Relaxed structures: CdHg4Zn3Te8

In CdHg4Zn3Te8, one Zn atom in 6 (site 2 of 2) was replaced by Li or Cu. All runs used one cell of 32 atoms, in which the atoms and the lattice relaxed.

Li substituting for Zn (site 2 of 2) in CdHg4Zn3Te8 (Cmm2), 1 in 6, relaxed in r2SCAN:
32
Lattice="0.0187 -9.0606 0 9.1034 -0.0186 0 -4.561 4.5396 12.707" pbc="T T T"
Zn 9.059 -4.545 0.111
Zn 4.605 -0.014 0.111
Hg 4.59 -4.589 0.178
Hg -0.029 0.049 0.178
Te 4.605 -6.949 1.669
Te -0.026 -6.651 1.669
Te 0.007 -2.359 1.688
Te 4.554 -2.18 1.688
Zn 6.842 -6.809 3.034
Li 2.29 -6.8 3.098
Zn 6.832 -2.279 3.113
Zn 2.281 -2.27 3.181
Te 6.804 -4.549 4.535
Te 6.86 -0.009 4.535
Te 2.319 -4.5 4.558
Te 2.242 -0.04 4.558
Hg 0.037 -4.478 6.157
Cd 4.545 -4.498 6.245
Hg 4.524 -0.062 6.157
Cd 0.016 -0.041 6.245
Te 4.576 2.245 7.871
Te -0.034 2.276 7.871
Te -0.027 -2.273 7.961
Te 4.588 -2.267 7.961
Hg 2.271 2.261 9.488
Hg 2.281 -2.27 9.596
Hg -2.281 2.27 9.602
Hg -2.271 -2.261 9.691
Te 2.203 -4.572 11.243
Te 2.358 0.032 11.243
Te -2.16 -4.55 11.332
Te -2.382 0.029 11.332

Li substituting for Zn (site 2 of 2) in CdHg4Zn3Te8 (Cmm2), 1 in 6, relaxed in PBEsol:
32
Lattice="0.019 -9.001 0 9.0247 -0.019 0 -4.5218 4.51 12.5432" pbc="T T T"
Zn 8.981 -4.516 0.113
Zn 4.565 -0.013 0.113
Hg 4.54 -4.559 0.17
Hg -0.018 0.049 0.17
Te 4.558 -6.901 1.656
Te -0.017 -6.61 1.656
Te 0.009 -2.34 1.665
Te 4.513 -2.17 1.665
Zn 6.783 -6.765 3.003
Li 2.27 -6.756 3.063
Zn 2.261 -2.255 3.14
Zn 6.773 -2.264 3.073
Te 2.292 -4.478 4.491
Te 6.748 -4.521 4.479
Te 2.229 -0.032 4.491
Te 6.799 -0.008 4.479
Hg 0.034 -4.463 6.092
Hg 4.488 -0.047 6.092
Cd 4.502 -4.468 6.159
Cd 0.02 -0.042 6.159
Te -0.023 -2.259 7.85
Te 4.544 -2.251 7.85
Te 4.533 2.238 7.769
Te -0.03 2.253 7.769
Hg 2.251 2.246 9.382
Hg 2.261 -2.255 9.473
Hg -2.261 2.255 9.475
Hg -2.251 -2.246 9.553
Te 2.189 -4.537 11.099
Te 2.332 0.027 11.099
Te -2.141 -4.517 11.178
Te -2.362 0.026 11.178

Li substituting for Zn (site 2 of 2) in CdHg4Zn3Te8 (Cmm2), 1 in 6, relaxed in r2SCAN+rVV10:
32
Lattice="0.0194 -9.0089 0 9.0423 -0.0194 0 -4.5309 4.5142 12.6124" pbc="T T T"
Zn 8.997 -4.518 0.11
Zn 4.576 -0.015 0.11
Hg 4.56 -4.566 0.179
Hg -0.029 0.052 0.179
Te 4.568 -6.913 1.663
Te -0.018 -6.61 1.663
Te 0.007 -2.345 1.674
Te 4.524 -2.169 1.674
Zn 6.796 -6.771 3.017
Li 2.275 -6.762 3.076
Zn 6.787 -2.267 3.089
Zn 2.265 -2.257 3.153
Te 2.307 -4.481 4.515
Te 6.755 -4.524 4.501
Te 2.224 -0.033 4.515
Te 6.818 -0.01 4.501
Hg 0.038 -4.453 6.106
Hg 4.493 -0.062 6.106
Cd 4.512 -4.468 6.204
Cd 0.019 -0.046 6.204
Te 4.547 2.23 7.808
Te -0.036 2.264 7.808
Te -0.027 -2.266 7.904
Te 4.558 -2.248 7.904
Hg 2.256 2.247 9.412
Hg 2.265 -2.257 9.529
Hg -2.265 2.257 9.53
Hg -2.256 -2.247 9.627
Te -2.147 -4.526 11.249
Te 2.191 -4.548 11.157
Te -2.365 0.031 11.249
Te 2.34 0.034 11.157

Cu substituting for Zn (site 2 of 2) in CdHg4Zn3Te8 (Cmm2), 1 in 6, relaxed in r2SCAN:
32
Lattice="0.0022 -9.04 0 9.0113 -0.0022 0 -4.5067 4.5211 12.7376" pbc="T T T"
Zn -0.004 -4.541 0.148
Zn 4.51 0.02 0.148
Hg 4.525 -4.575 0.171
Hg -0.019 0.054 0.171
Te 4.456 -6.898 1.732
Te 0.053 -6.663 1.732
Te 0.007 -2.356 1.682
Te 4.5 -2.165 1.682
Cu 2.254 -6.781 3.116
Zn 6.76 -6.782 3.084
Zn 6.759 -2.262 3.113
Zn 2.253 -2.261 3.17
Te 2.295 -4.574 4.488
Te 6.737 -4.525 4.546
Te 6.781 0.002 4.546
Te 2.212 0.053 4.488
Hg 0.063 -4.494 6.176
Hg 4.443 -0.028 6.176
Cd 4.479 -4.522 6.251
Cd 0.028 0.001 6.251
Te -0.005 -2.256 7.927
Te 4.512 -2.265 7.927
Te 4.51 2.242 7.908
Te -0.005 2.277 7.908
Hg -2.252 -2.259 9.648
Hg 2.253 -2.261 9.623
Hg -2.253 2.261 9.628
Hg 2.252 2.259 9.607
Te -2.154 -4.524 11.328
Te 2.146 -4.524 11.311
Te -2.35 0.005 11.328
Te 2.361 0.003 11.311

Cu substituting for Zn (site 2 of 2) in CdHg4Zn3Te8 (Cmm2), 1 in 6, relaxed in PBEsol:
32
Lattice="0.0009 -8.9717 0 8.9422 -0.001 0 -4.4716 4.4863 12.5772" pbc="T T T"
Zn -0.004 -4.51 0.149
Zn 4.475 0.024 0.149
Hg 4.488 -4.536 0.164
Hg -0.017 0.05 0.164
Te 4.412 -6.839 1.717
Te 0.061 -6.619 1.717
Te 0.008 -2.336 1.662
Te 4.463 -2.15 1.662
Zn 6.707 -6.729 3.042
Cu 2.236 -6.729 3.08
Zn 2.236 -2.243 3.137
Zn 6.707 -2.244 3.077
Te 2.272 -4.548 4.429
Te 2.2 0.062 4.429
Te 6.687 -4.492 4.492
Te 6.727 0.004 4.492
Hg 0.058 -4.465 6.107
Hg 4.414 -0.022 6.107
Cd 4.442 -4.486 6.167
Cd 0.03 -0.001 6.167
Te -0.004 -2.239 7.824
Te 4.476 -2.248 7.824
Te 4.475 2.231 7.807
Te -0.005 2.255 7.807
Hg -2.235 -2.243 9.519
Hg 2.236 -2.243 9.501
Hg -2.236 2.243 9.505
Hg 2.235 2.243 9.487
Te -2.14 -4.489 11.182
Te 2.131 -4.489 11.168
Te -2.331 0.004 11.182
Te 2.341 0.003 11.168

Cu substituting for Zn (site 2 of 2) in CdHg4Zn3Te8 (Cmm2), 1 in 6, relaxed in r2SCAN+rVV10:
32
Lattice="0.0021 -8.9863 0 8.9538 -0.0021 0 -4.4779 4.4942 12.6481" pbc="T T T"
Zn -0.004 -4.513 0.147
Zn 4.482 0.019 0.147
Hg 4.5 -4.549 0.171
Hg -0.022 0.054 0.171
Te 4.427 -6.858 1.721
Te 0.053 -6.622 1.721
Te 0.007 -2.342 1.67
Te 4.471 -2.152 1.67
Cu 2.24 -6.74 3.093
Zn 6.717 -6.741 3.062
Zn 2.239 -2.247 3.148
Zn 6.716 -2.248 3.092
Te 2.284 -4.548 4.453
Te 6.692 -4.499 4.514
Te 6.74 0.003 4.514
Te 2.194 0.054 4.453
Hg 0.063 -4.463 6.127
Hg 4.415 -0.031 6.127
Cd 4.45 -4.495 6.212
Cd 0.028 0.001 6.212
Te -0.007 -2.245 7.873
Te 4.485 -2.249 7.873
Te 4.483 2.224 7.85
Te -0.007 2.268 7.85
Hg 2.238 2.246 9.536
Hg -2.238 -2.246 9.585
Hg 2.239 -2.247 9.557
Hg -2.239 2.247 9.561
Te 2.132 -4.498 11.23
Te 2.346 0.004 11.23
Te -2.143 -4.498 11.25
Te -2.333 0.006 11.25
